Relaxed structures from a DFT study of interstitial As in NbO2 (I41/a)

They can include metastable forms and reference structures, such as a clean host or a free molecule. Learned potentials proposed many of the starting structures, and made any amorphous part.

A periodic cell (AsNb32O64, charge -1, net moment 2 μB), relaxed in HSE06:
97
Lattice="-6.8629 -6.8629 -2.9952 -6.8629 6.8629 -2.9952 0 0 -11.981" pbc="T T T"
O -12.027 0.169 -16.425
O -7.03 -5.188 -15.022
O -10.122 1.788 -15.016
O -7.061 1.789 -14.983
O -10.598 -1.687 -14.948
Nb -8.603 -1.698 -14.779
Nb -8.599 1.847 -13.694
Nb -5.107 5.004 -13.644
O -5.26 -3.611 -13.475
O -8.592 -3.3 -13.461
Nb -5.583 -1.607 -13.519
O -5.269 0.3 -13.499
O -11.953 0.36 -13.509
O -5.128 3.055 -13.46
O -8.627 3.837 -13.479
O -8.622 -0.078 -13.44
Nb -8.537 -1.685 -12.209
Nb -1.966 -1.703 -12.152
Nb -5.306 -5.171 -12.117
O -3.857 -1.72 -12.063
O -3.21 1.606 -12.104
O -7.237 -5.193 -11.985
O -10.619 -1.719 -12.019
O -9.939 1.767 -11.965
O -7.197 1.814 -12.046
O -6.502 5.078 -12.036
Nb -5.249 1.712 -11.869
Nb -8.446 5.163 -11.914
O -6.562 -1.677 -11.819
Nb -11.832 1.678 -11.812
Nb -1.749 1.617 -10.675
O -4.833 3.099 -10.686
O -5.076 0.244 -10.585
O -8.853 3.826 -10.645
O -5.106 -3.77 -10.507
O -8.649 -3.102 -10.532
O -1.71 -0.371 -10.513
O -8.646 -0.332 -10.509
Nb -8.616 -4.987 -10.374
O -11.836 0.193 -10.407
Nb -8.422 1.634 -10.356
Nb -5.25 5.232 -10.361
Nb -5.165 -1.873 -10.298
O -7.033 -5.047 -9.079
As -6.819 3.414 -9.09
O -10.644 -1.782 -8.977
O -6.683 -1.836 -9.005
O -3.653 -1.625 -9.046
Nb -5.142 1.595 -8.982
O -3.125 1.622 -9.037
O -9.939 1.734 -8.998
Nb -8.416 5.26 -9.008
O -7.097 0.886 -8.914
O -6.583 6.002 -8.89
Nb -8.75 -1.676 -8.849
Nb -5.148 -1.63 -7.687
O -1.782 -0.282 -7.571
Nb -8.464 1.862 -7.65
Nb -5.232 4.992 -7.627
O -11.951 0.322 -7.489
O -5.083 -3.631 -7.424
O -8.577 -3.244 -7.441
O -8.684 -0.208 -7.428
O -5.1 0.298 -7.385
O -8.858 3.901 -7.381
Nb -12.014 -1.586 -7.284
O -4.894 2.989 -7.345
Nb -8.428 -1.714 -6.162
Nb -5.196 -5.167 -6.142
O -7.113 -5.179 -6.012
O -10.46 -1.751 -5.966
O -6.479 -1.724 -5.985
O -3.75 -1.662 -5.999
O -3.192 1.623 -5.976
O -9.955 1.747 -6.014
O -7.183 1.754 -5.998
O -6.574 5.13 -5.955
Nb -11.851 1.704 -5.796
Nb -5.237 1.719 -5.787
Nb -8.501 5.148 -5.822
Nb -1.649 1.644 -4.71
O -5.104 -3.792 -4.482
O -8.57 -3.1 -4.51
Nb -4.931 -1.88 -4.537
O -8.564 -0.315 -4.525
O -5.16 0.193 -4.468
O -5.146 3.239 -4.503
O -8.589 3.638 -4.532
Nb -8.532 -4.998 -4.353
O -1.785 -0.303 -4.408
Nb -8.58 1.581 -4.34
O -6.562 -1.735 -3.231
Nb -4.968 1.701 -3.151
O -3.92 -1.685 -2.953
O -3.08 1.729 -3.005
O -6.664 5.121 -2.974
O -1.729 -0.2 -1.528

A periodic cell (AsNb32O64, charge -2, net moment 1 μB), relaxed in HSE06:
97
Lattice="-6.8629 -6.8629 -2.9952 -6.8629 6.8629 -2.9952 0 0 -11.981" pbc="T T T"
Nb -12.008 -1.501 -16.627
O -11.984 0.496 -16.475
O -10.608 -1.654 -15.077
O -7.037 -5.091 -14.957
O -10.113 1.719 -15.006
O -7.057 1.73 -14.972
Nb -8.679 -1.782 -14.769
Nb -5.139 -1.726 -13.667
Nb -8.564 1.781 -13.666
O -8.671 -0.245 -13.478
O -11.948 0.251 -13.472
O -5.172 0.323 -13.491
O -8.555 3.746 -13.465
O -8.499 -3.283 -13.366
O -5.173 3.174 -13.449
O -5.185 -3.737 -13.234
Nb -8.455 -1.707 -12.108
Nb -1.841 -1.711 -12.13
O -7.281 1.481 -12.128
O -3.2 1.518 -12.078
O -9.999 1.655 -12.094
O -6.439 5.381 -12.08
O -7.203 -5.224 -11.958
O -6.538 -1.658 -11.954
O -3.751 -1.693 -11.957
Nb -5.279 1.851 -11.998
Nb -8.432 5.026 -11.85
Nb -5.304 -5.201 -11.753
O -10.472 -1.732 -11.836
Nb -11.894 1.708 -11.828
Nb -1.752 1.567 -10.654
O -4.291 3.077 -10.647
O -9.394 3.696 -10.639
O -5.165 -3.716 -10.487
O -11.955 0.188 -10.453
O -5.132 0.383 -10.503
O -8.572 -3.155 -10.436
O -1.672 -0.354 -10.442
O -8.658 -0.317 -10.439
Nb -8.714 1.691 -10.377
As -6.836 3.349 -10.386
Nb -5.013 4.979 -10.383
Nb -8.633 -5.084 -10.343
Nb -5.161 -1.594 -10.323
O -7.057 -5.217 -9.076
O -3.658 -1.559 -9.056
Nb -5.085 1.914 -9.089
Nb -8.666 4.94 -9.125
O -10.643 -1.74 -8.96
O -6.665 -1.684 -9.023
O -7.124 1.385 -8.868
O -10.148 1.682 -8.855
O -3.089 1.651 -8.947
O -6.566 5.361 -8.863
Nb -8.704 -1.704 -8.815
Nb -8.583 1.807 -7.659
Nb -5.12 -1.513 -7.627
Nb -5.146 5.01 -7.625
O -5.249 -3.629 -7.492
O -8.561 -3.268 -7.494
O -1.75 -0.381 -7.453
O -5.146 0.371 -7.48
O -8.674 -0.211 -7.408
O -12.027 0.414 -7.421
O -5.197 3.052 -7.397
O -8.502 3.752 -7.417
Nb -12.003 -1.476 -7.322
Nb -5.271 -5.144 -6.216
Nb -8.422 -1.758 -6.16
O -7.199 -5.201 -6.011
O -10.496 -1.693 -5.96
O -6.526 -1.679 -5.953
O -3.793 -1.724 -5.957
O -7.214 1.69 -5.998
O -3.269 1.694 -6.013
O -9.999 1.826 -5.975
O -6.471 5.165 -5.997
Nb -8.439 5.137 -5.784
Nb -5.301 1.716 -5.733
Nb -1.704 1.508 -4.675
O -5.197 -3.792 -4.643
O -8.606 -3.124 -4.522
O -8.581 -0.353 -4.488
O -1.718 -0.374 -4.531
O -8.52 3.622 -4.474
O -5.151 0.204 -4.416
O -5.161 3.254 -4.45
Nb -8.545 -5.029 -4.33
Nb -5.12 -1.836 -4.263
Nb -8.592 1.53 -4.331
Nb -4.98 1.733 -3.103
O -6.731 -1.74 -3.025
O -3.52 -1.704 -3.009
O -3.06 1.707 -3.005
Nb -5.028 -4.745 -2.94
O -6.65 5.158 -2.942
O -1.616 -0.198 -1.506

A periodic cell (AsNb32O64, charge -3), relaxed in HSE06 with forces of up to 0.18 eV/Å left:
97
Lattice="-6.8629 -6.8629 -2.9952 -6.8629 6.8629 -2.9952 0 0 -11.981" pbc="T T T"
Nb -12.014 -1.498 -16.619
O -11.981 0.497 -16.47
O -10.614 -1.645 -15.08
O -7.036 -5.099 -14.954
O -10.109 1.725 -15.001
O -7.053 1.735 -14.974
Nb -8.694 -1.771 -14.768
Nb -5.148 -1.724 -13.67
Nb -8.554 1.778 -13.654
O -8.665 -0.235 -13.48
O -11.935 0.254 -13.474
O -5.159 0.324 -13.502
O -5.165 3.177 -13.456
O -8.558 3.744 -13.468
O -8.494 -3.289 -13.386
O -5.187 -3.736 -13.233
Nb -8.468 -1.714 -12.121
Nb -1.844 -1.715 -12.129
O -7.248 1.483 -12.137
O -3.192 1.518 -12.079
O -9.991 1.651 -12.087
O -6.448 5.391 -12.082
O -7.198 -5.232 -11.962
O -3.754 -1.699 -11.962
Nb -5.268 1.857 -11.998
O -6.535 -1.671 -11.95
O -10.437 -1.781 -11.812
Nb -11.884 1.702 -11.821
Nb -8.438 5.012 -11.844
Nb -5.296 -5.203 -11.749
Nb -1.748 1.56 -10.652
O -4.291 3.074 -10.65
O -9.41 3.709 -10.638
O -5.16 -3.726 -10.485
O -11.956 0.177 -10.461
O -5.119 0.375 -10.512
Nb -8.627 -5.096 -10.35
O -8.555 -3.174 -10.423
O -1.676 -0.364 -10.448
O -8.651 -0.326 -10.434
As -6.866 3.374 -10.408
Nb -5.015 4.984 -10.352
Nb -5.167 -1.588 -10.329
Nb -8.701 1.698 -10.339
O -7.049 -5.229 -9.076
O -3.662 -1.563 -9.059
Nb -5.099 1.919 -9.106
Nb -8.673 4.911 -9.106
O -10.643 -1.733 -8.954
O -6.661 -1.687 -9.017
O -7.101 1.404 -8.876
O -3.081 1.649 -8.946
O -6.583 5.348 -8.893
Nb -8.711 -1.71 -8.826
O -10.178 1.723 -8.843
Nb -8.588 1.813 -7.673
Nb -5.118 -1.512 -7.629
Nb -5.144 5.012 -7.645
O -5.253 -3.627 -7.498
O -8.566 -3.27 -7.497
O -5.145 0.372 -7.477
O -1.749 -0.404 -7.442
O -8.678 -0.208 -7.431
O -12.028 0.414 -7.42
O -5.176 3.05 -7.393
O -8.513 3.769 -7.389
Nb -12.008 -1.474 -7.324
Nb -5.259 -5.141 -6.222
Nb -8.431 -1.75 -6.169
O -7.204 -5.206 -6.006
O -10.501 -1.689 -5.959
O -6.536 -1.673 -5.956
O -7.204 1.686 -5.997
O -3.256 1.68 -6.011
O -10.005 1.828 -5.976
O -6.481 5.171 -5.995
O -3.811 -1.733 -5.942
Nb -8.44 5.143 -5.777
Nb -5.297 1.719 -5.74
Nb -1.693 1.505 -4.671
O -5.241 -3.785 -4.644
O -8.608 -3.119 -4.52
O -1.718 -0.378 -4.527
O -8.586 -0.341 -4.499
O -5.158 3.259 -4.453
O -8.523 3.62 -4.479
O -5.152 0.206 -4.418
Nb -8.538 -5.023 -4.331
Nb -5.128 -1.834 -4.258
Nb -8.591 1.538 -4.329
Nb -4.975 1.735 -3.108
O -6.739 -1.73 -3.023
O -3.524 -1.692 -3.003
O -3.056 1.709 -3.005
Nb -5.027 -4.735 -2.944
O -6.653 5.157 -2.941
O -1.619 -0.197 -1.493

A periodic cell (AsNb32O64, net moment 1 μB), relaxed in HSE06:
97
Lattice="-6.8629 -6.8629 -2.9952 -6.8629 6.8629 -2.9952 0 0 -11.981" pbc="T T T"
Nb -11.991 -1.589 -16.675
O -11.927 0.386 -16.275
O -9.839 1.91 -15.186
O -7.063 -5.266 -14.982
O -10.604 -1.767 -14.951
Nb -8.69 -1.727 -14.828
O -7.324 1.709 -14.729
O -5.175 -3.84 -13.584
Nb -5.122 -1.906 -13.649
O -8.646 -3.245 -13.484
O -8.566 -0.187 -13.505
As -13.037 0.091 -13.459
O -5.176 0.182 -13.545
O -11.028 0.834 -13.481
Nb -9.065 1.774 -13.477
O -5.162 3.103 -13.519
O -8.702 3.711 -13.467
Nb -5.387 1.64 -12.302
Nb -8.408 -1.698 -12.188
Nb -1.821 -1.742 -12.184
O -7.287 -4.92 -12.061
O -6.533 4.951 -12.061
O -6.483 -1.732 -11.972
O -3.765 -1.707 -12.012
O -7.253 1.664 -12.025
O -3.268 1.669 -11.991
O -10.373 -1.725 -11.912
Nb -8.411 5.058 -11.898
Nb -5.273 -5.003 -11.846
O -9.952 1.912 -11.756
Nb -1.729 1.556 -10.683
O -5.214 2.876 -10.69
O -12.085 0.28 -10.559
O -8.497 3.591 -10.557
O -5.079 -3.554 -10.487
O -1.731 -0.363 -10.461
O -8.539 -0.326 -10.529
O -5.162 0.4 -10.545
Nb -8.629 -4.853 -10.445
O -8.55 -3.019 -10.446
Nb -5.125 -1.495 -10.31
Nb -8.565 1.564 -10.3
Nb -5.016 4.745 -10.249
Nb -5.203 -5.007 -8.969
O -10.597 -1.651 -8.995
O -6.659 -1.632 -9.014
O -3.618 -1.607 -8.951
O -10.137 1.695 -9.023
O -7.022 1.745 -8.958
O -3.131 1.684 -8.974
Nb -5.05 2.009 -8.944
O -6.705 4.833 -8.901
O -7.303 -4.962 -8.802
Nb -8.71 -1.654 -8.785
O -12.024 0.367 -7.702
Nb -8.612 1.846 -7.704
Nb -5.106 4.983 -7.679
Nb -5.145 -1.497 -7.632
O -8.643 -3.196 -7.487
O -1.245 -0.178 -7.49
O -8.654 3.741 -7.468
O -5.25 -3.565 -7.432
O -8.548 -0.157 -7.402
O -5.14 0.406 -7.431
Nb -11.987 -1.592 -7.263
O -5.06 3.047 -7.246
Nb -5.279 -5.118 -6.252
Nb -1.788 -1.784 -6.17
Nb -8.437 -1.717 -6.153
O -7.201 1.743 -6.154
O -7.252 -5.166 -6.019
O -6.505 -1.721 -5.955
O -3.717 -1.745 -6.024
Nb -11.827 1.365 -6.022
O -9.955 1.61 -6.001
O -6.506 5.149 -6.023
O -10.398 -1.688 -5.904
O -3.138 1.658 -5.903
Nb -8.393 5.136 -5.851
Nb -5.285 1.683 -5.678
O -1.698 -0.358 -4.552
O -8.469 3.611 -4.561
O -5.139 -3.896 -4.512
O -8.547 -3.124 -4.505
O -8.493 -0.294 -4.461
O -5.113 0.068 -4.48
Nb -8.212 1.586 -4.482
Nb -1.844 1.551 -4.424
O -5.151 3.266 -4.431
Nb -8.612 -5.025 -4.308
Nb -5.119 -1.931 -4.341
Nb -5.335 1.66 -3.154
O -6.647 -1.801 -3.043
O -3.611 -1.796 -3.008
O -3.15 1.697 -3.009
O -6.726 5.181 -2.936
O -1.728 -0.204 -1.574

A periodic cell (AsNb32O64, charge -1), relaxed in HSE06:
97
Lattice="-6.8629 -6.8629 -2.9952 -6.8629 6.8629 -2.9952 0 0 -11.981" pbc="T T T"
Nb -11.993 -1.585 -16.675
O -11.928 0.393 -16.283
O -9.826 1.935 -15.196
O -7.072 -5.262 -14.998
O -10.601 -1.767 -14.946
O -6.729 5.193 -14.914
Nb -8.686 -1.731 -14.816
O -7.308 1.698 -14.717
O -5.184 -3.837 -13.598
Nb -5.124 -1.907 -13.648
O -8.655 -3.255 -13.471
O -8.55 -0.201 -13.482
As -12.989 0.085 -13.453
O -5.19 0.161 -13.537
O -10.987 0.83 -13.507
Nb -9.027 1.776 -13.499
O -5.167 3.131 -13.515
O -8.691 3.721 -13.461
Nb -5.376 1.643 -12.311
Nb -8.409 -1.718 -12.169
Nb -1.82 -1.74 -12.192
O -6.53 4.958 -12.053
O -7.28 -4.919 -12.013
O -6.483 -1.752 -11.961
O -3.76 -1.702 -12.016
O -7.238 1.665 -12.014
O -3.28 1.666 -11.987
O -10.371 -1.722 -11.906
Nb -8.407 5.069 -11.893
Nb -5.295 -4.998 -11.847
O -9.901 1.906 -11.772
Nb -1.724 1.566 -10.675
O -5.217 2.861 -10.681
O -12.081 0.28 -10.56
O -5.032 -3.544 -10.497
O -1.73 -0.354 -10.457
O -8.531 -0.339 -10.514
O -5.164 0.389 -10.543
O -8.496 3.599 -10.544
O -8.597 -3.049 -10.426
Nb -8.662 -4.895 -10.281
Nb -5.123 -1.501 -10.305
Nb -8.555 1.558 -10.293
Nb -5.009 4.729 -10.245
Nb -5.129 -5.001 -9.003
O -10.601 -1.662 -8.992
O -6.662 -1.655 -9.016
O -10.134 1.693 -9.036
O -7.166 -4.924 -8.871
O -3.612 -1.589 -8.941
O -7.033 1.746 -8.947
O -3.137 1.678 -8.928
Nb -5.032 1.999 -8.935
O -6.699 4.829 -8.908
Nb -8.713 -1.667 -8.787
O -12.012 0.368 -7.711
Nb -8.632 1.852 -7.708
Nb -5.111 4.984 -7.68
Nb -5.149 -1.505 -7.631
O -8.626 -3.208 -7.476
O -1.222 -0.165 -7.472
O -8.659 3.752 -7.477
O -5.213 -3.57 -7.435
O -8.556 -0.16 -7.416
O -5.188 0.393 -7.434
Nb -11.991 -1.592 -7.265
O -5.119 3.051 -7.246
Nb -5.337 -5.122 -6.261
Nb -1.786 -1.77 -6.171
Nb -8.442 -1.717 -6.153
O -7.243 1.737 -6.145
O -7.24 -5.151 -5.994
O -6.512 -1.733 -5.959
O -3.716 -1.729 -6.025
Nb -11.841 1.369 -6.031
O -9.966 1.609 -5.999
O -6.508 5.161 -6.02
O -10.402 -1.689 -5.91
O -3.298 1.659 -5.943
Nb -8.395 5.149 -5.861
Nb -5.33 1.686 -5.673
O -1.676 -0.35 -4.564
Nb -1.813 1.581 -4.602
O -8.461 3.621 -4.571
O -5.133 -3.891 -4.52
O -8.559 -3.119 -4.497
O -8.5 -0.303 -4.457
O -5.144 0.064 -4.486
Nb -8.224 1.584 -4.465
O -5.177 3.274 -4.437
Nb -8.644 -5.026 -4.343
Nb -5.122 -1.925 -4.34
Nb -5.251 1.662 -3.132
O -6.654 -1.814 -3.043
O -3.613 -1.796 -3.008
O -3.185 1.699 -3.014
O -1.73 -0.203 -1.575

A periodic cell (AsNb32O64, charge +1), relaxed in DD-RSH-CAM:
97
Lattice="-6.8629 -6.8629 -2.9952 -6.8629 6.8629 -2.9952 0 0 -11.981" pbc="T T T"
Nb -11.966 -1.615 -16.695
O -11.943 0.377 -16.306
O -9.853 1.908 -15.184
O -7.087 -5.242 -14.972
O -10.557 -1.786 -14.956
Nb -8.666 -1.723 -14.817
O -7.353 1.712 -14.758
O -5.196 -3.839 -13.552
Nb -5.13 -1.915 -13.631
O -8.541 -0.174 -13.495
As -13.119 -0.015 -13.464
O -5.199 0.197 -13.53
O -10.997 0.794 -13.483
Nb -9.09 1.687 -13.484
O -5.154 3.07 -13.529
O -8.679 3.687 -13.511
O -8.608 -3.2 -13.379
Nb -5.394 1.635 -12.28
Nb -8.397 5.067 -12.222
Nb -1.824 -1.696 -12.116
Nb -8.407 -1.614 -12.102
O -6.548 4.931 -12.12
O -7.304 -4.938 -11.952
O -3.756 -1.698 -12
O -7.246 1.718 -12.008
O -3.235 1.679 -12.001
O -10.374 -1.717 -11.872
O -6.493 -1.718 -11.946
Nb -5.251 -5.071 -11.825
O -9.964 1.947 -11.781
Nb -1.733 1.718 -10.693
O -5.136 2.853 -10.687
O -8.571 3.85 -10.656
O -12.122 0.279 -10.553
Nb -8.621 -4.866 -10.461
O -5.074 -3.58 -10.5
O -8.578 -3.032 -10.463
O -8.54 -0.231 -10.467
O -5.132 0.383 -10.531
O -1.713 -0.262 -10.424
Nb -5.118 -1.525 -10.302
Nb -8.567 1.758 -10.288
Nb -4.972 4.724 -10.219
Nb -5.207 -5.052 -9.023
O -10.606 -1.669 -8.987
O -6.641 -1.659 -9.024
O -10.188 1.741 -9.024
O -6.979 1.832 -8.952
O -7.36 -4.989 -8.929
O -3.605 -1.607 -8.922
O -3.073 1.726 -8.88
Nb -5.092 1.951 -8.945
O -6.694 4.736 -8.921
Nb -8.652 4.819 -8.946
Nb -8.705 -1.661 -8.801
O -12.058 0.373 -7.682
Nb -8.615 1.853 -7.746
Nb -5.101 4.956 -7.658
Nb -5.135 -1.537 -7.627
O -5.298 -3.624 -7.471
O -8.626 -3.217 -7.507
O -1.226 -0.321 -7.518
O -8.543 -0.161 -7.502
O -5.14 0.374 -7.44
Nb -11.974 -1.609 -7.271
O -8.679 3.802 -7.294
O -5.046 3.022 -7.246
Nb -5.227 -5.138 -6.255
Nb -8.425 -1.708 -6.188
O -7.213 1.741 -6.175
O -7.269 -5.17 -6.066
O -3.721 -1.821 -6.044
O -6.501 -1.727 -5.956
Nb -11.825 1.386 -6.026
O -9.965 1.612 -6.009
O -3.043 1.651 -5.985
O -6.518 5.152 -6.019
O -10.376 -1.684 -5.92
Nb -8.388 5.18 -5.802
Nb -5.316 1.67 -5.702
O -5.162 -3.893 -4.498
O -8.545 -3.109 -4.514
O -1.7 -0.404 -4.543
O -5.113 0.068 -4.494
Nb -8.249 1.593 -4.512
O -8.461 3.682 -4.536
O -8.486 -0.272 -4.443
Nb -1.839 1.539 -4.37
O -5.168 3.245 -4.437
Nb -8.601 -4.984 -4.315
Nb -5.119 -1.928 -4.334
Nb -5.388 1.648 -3.174
O -6.644 -1.796 -3.044
O -3.634 -1.769 -2.977
O -3.158 1.679 -3.046
O -6.715 5.204 -2.93
O -1.723 -0.189 -1.558

A periodic cell (AsNb32O64, charge -1, net moment 2 μB), relaxed in DD-RSH-CAM:
97
Lattice="-6.8629 -6.8629 -2.9952 -6.8629 6.8629 -2.9952 0 0 -11.981" pbc="T T T"
O -12.025 0.176 -16.421
O -7.035 -5.191 -15.026
O -10.119 1.788 -15.006
O -7.069 1.787 -14.978
O -10.6 -1.687 -14.945
Nb -8.61 -1.698 -14.781
Nb -8.599 1.839 -13.689
Nb -5.112 5.012 -13.64
O -5.258 -3.615 -13.478
O -8.591 -3.299 -13.464
Nb -5.572 -1.608 -13.524
O -5.263 0.297 -13.501
O -11.96 0.368 -13.505
O -5.134 3.061 -13.458
O -8.623 3.837 -13.48
O -8.62 -0.084 -13.439
Nb -8.536 -1.69 -12.21
Nb -1.965 -1.704 -12.153
Nb -5.302 -5.167 -12.118
O -3.849 -1.724 -12.064
O -3.205 1.613 -12.099
O -7.231 -5.19 -11.987
O -10.621 -1.719 -12.022
O -9.942 1.767 -11.961
O -7.198 1.802 -12.045
O -6.507 5.09 -12.034
Nb -5.247 1.714 -11.878
Nb -8.453 5.164 -11.928
O -6.555 -1.681 -11.833
Nb -11.834 1.687 -11.816
Nb -1.747 1.622 -10.671
O -4.858 3.092 -10.698
O -8.825 3.841 -10.657
O -5.081 0.249 -10.596
O -5.112 -3.763 -10.509
O -8.643 -3.111 -10.536
O -1.718 -0.369 -10.518
O -8.637 -0.343 -10.506
Nb -8.612 -4.989 -10.373
O -11.845 0.207 -10.41
Nb -8.421 1.617 -10.36
Nb -5.246 5.243 -10.365
Nb -5.167 -1.867 -10.301
O -7.039 -5.053 -9.071
As -6.818 3.41 -9.091
O -10.633 -1.781 -8.975
O -6.68 -1.834 -9.01
O -3.661 -1.632 -9.045
Nb -5.138 1.574 -8.976
O -3.126 1.624 -9.037
O -9.928 1.732 -9
Nb -8.412 5.277 -9.001
O -7.106 0.89 -8.912
O -6.577 5.993 -8.888
Nb -8.744 -1.686 -8.848
Nb -5.152 -1.635 -7.686
O -1.773 -0.289 -7.583
Nb -8.465 1.85 -7.644
Nb -5.222 5.003 -7.626
O -11.951 0.318 -7.492
O -5.087 -3.631 -7.416
O -8.572 -3.244 -7.428
O -8.674 -0.222 -7.428
O -5.106 0.293 -7.379
O -8.838 3.903 -7.375
Nb -12.009 -1.588 -7.281
O -4.908 2.989 -7.341
Nb -8.435 -1.718 -6.154
Nb -5.201 -5.163 -6.139
O -7.108 -5.179 -6.012
O -10.463 -1.751 -5.957
O -6.488 -1.722 -5.983
O -3.757 -1.664 -5.99
O -3.19 1.628 -5.981
O -9.962 1.743 -6.011
O -7.184 1.749 -5.994
O -6.567 5.134 -5.951
Nb -11.856 1.705 -5.8
Nb -5.238 1.723 -5.791
Nb -8.483 5.146 -5.828
Nb -1.655 1.649 -4.71
O -5.104 -3.788 -4.484
O -8.569 -3.108 -4.505
Nb -4.942 -1.875 -4.541
O -8.567 -0.308 -4.521
O -5.159 0.203 -4.469
O -5.151 3.238 -4.51
O -8.587 3.642 -4.538
Nb -8.534 -5.005 -4.352
O -1.776 -0.296 -4.401
Nb -8.584 1.584 -4.337
O -6.56 -1.729 -3.22
Nb -4.973 1.705 -3.152
O -3.93 -1.69 -2.967
O -3.091 1.733 -3.002
O -6.656 5.125 -2.974
O -1.735 -0.206 -1.532

A periodic cell (AsNb32O64, charge -2, net moment 1 μB), relaxed in DD-RSH-CAM:
97
Lattice="-6.8629 -6.8629 -2.9952 -6.8629 6.8629 -2.9952 0 0 -11.981" pbc="T T T"
Nb -12.01 -1.51 -16.624
O -11.986 0.489 -16.473
O -10.604 -1.662 -15.082
O -7.038 -5.095 -14.961
O -10.105 1.717 -15.006
O -7.06 1.735 -14.966
Nb -8.675 -1.777 -14.771
Nb -5.141 -1.721 -13.663
Nb -8.562 1.781 -13.661
O -8.662 -0.246 -13.477
O -11.95 0.254 -13.479
O -5.169 0.322 -13.494
O -5.169 3.166 -13.451
O -8.558 3.747 -13.466
O -8.505 -3.278 -13.369
O -5.18 -3.745 -13.244
Nb -8.464 -1.706 -12.11
Nb -1.84 -1.707 -12.131
O -7.279 1.499 -12.132
O -3.188 1.532 -12.072
O -10.004 1.662 -12.097
O -6.439 5.363 -12.089
O -7.195 -5.219 -11.953
O -6.549 -1.663 -11.955
O -3.747 -1.691 -11.957
Nb -5.269 1.848 -11.999
Nb -8.444 5.029 -11.859
Nb -5.296 -5.197 -11.758
O -10.481 -1.726 -11.826
Nb -11.9 1.706 -11.829
Nb -1.744 1.573 -10.651
O -4.299 3.072 -10.637
O -9.389 3.71 -10.633
O -5.165 -3.718 -10.493
O -5.133 0.382 -10.502
O -8.578 -3.159 -10.432
O -8.656 -0.309 -10.437
O -1.675 -0.349 -10.444
O -11.961 0.193 -10.45
Nb -8.728 1.691 -10.386
As -6.836 3.355 -10.384
Nb -4.997 4.983 -10.394
Nb -8.629 -5.079 -10.344
Nb -5.166 -1.597 -10.329
O -7.062 -5.211 -9.074
O -3.674 -1.573 -9.057
Nb -5.075 1.903 -9.085
Nb -8.676 4.944 -9.119
O -10.638 -1.734 -8.958
O -6.665 -1.689 -9.034
O -7.132 1.413 -8.859
O -3.08 1.655 -8.945
O -6.552 5.345 -8.853
Nb -8.7 -1.701 -8.814
O -10.141 1.681 -8.849
Nb -8.584 1.806 -7.653
Nb -5.129 -1.52 -7.626
Nb -5.147 5.014 -7.613
O -5.244 -3.635 -7.489
O -8.566 -3.261 -7.494
O -1.747 -0.393 -7.453
O -5.15 0.361 -7.482
O -8.665 -0.212 -7.408
O -12.026 0.403 -7.422
O -5.187 3.053 -7.404
O -8.511 3.754 -7.418
Nb -12.004 -1.481 -7.323
Nb -5.265 -5.142 -6.213
Nb -8.429 -1.756 -6.159
O -7.194 -5.197 -6.013
O -10.501 -1.69 -5.957
O -6.534 -1.685 -5.952
O -3.8 -1.727 -5.961
O -7.209 1.697 -5.997
O -3.262 1.691 -6.017
O -10 1.82 -5.973
O -6.475 5.16 -5.995
Nb -8.448 5.138 -5.785
Nb -5.295 1.715 -5.74
Nb -1.704 1.513 -4.668
O -5.191 -3.798 -4.631
O -8.602 -3.129 -4.522
O -1.718 -0.366 -4.534
O -8.577 -0.344 -4.487
O -5.157 3.246 -4.453
O -8.524 3.63 -4.476
O -5.153 0.206 -4.42
Nb -8.542 -5.03 -4.33
Nb -5.124 -1.833 -4.266
Nb -8.588 1.534 -4.331
Nb -4.981 1.73 -3.107
O -6.726 -1.745 -3.022
O -3.528 -1.707 -3.012
O -3.065 1.708 -3.004
Nb -5.027 -4.762 -2.938
O -6.646 5.161 -2.939
O -1.623 -0.2 -1.511
